Relaxed structures: TiSi

The outermost plane of Si on both faces of a (001) film of TiSi was replaced by C, Al or Cu. The film has 16 atoms in its cell. They relaxed, at the in-plane lattice that an earlier step gave it.

A (001) film of TiSi, about 10 Å thick, with Cu for the outermost Si, spin-polarized, relaxed in PBEsol (Quantum ESPRESSO):
16
Lattice="6.4613 0 0 0 3.6252 0 0 0 22.1387" pbc="T T F"
Cu 2.82 2.719 6.621
Ti 1.022 0.906 6.831
Si 3.555 0.906 7.874
Ti 5.4 2.719 8.06
Ti 2.133 2.719 9.13
Si 0.324 0.906 9.188
Ti 4.39 0.906 10.398
Si 6.201 2.719 10.611
Si 2.97 2.719 11.528
Ti 1.159 0.906 11.74
Si 3.555 0.906 12.951
Ti 5.363 2.719 13.009
Ti 2.17 2.719 14.078
Si 0.325 0.906 14.265
Ti 4.253 0.906 15.307
Cu 6.051 2.719 15.518
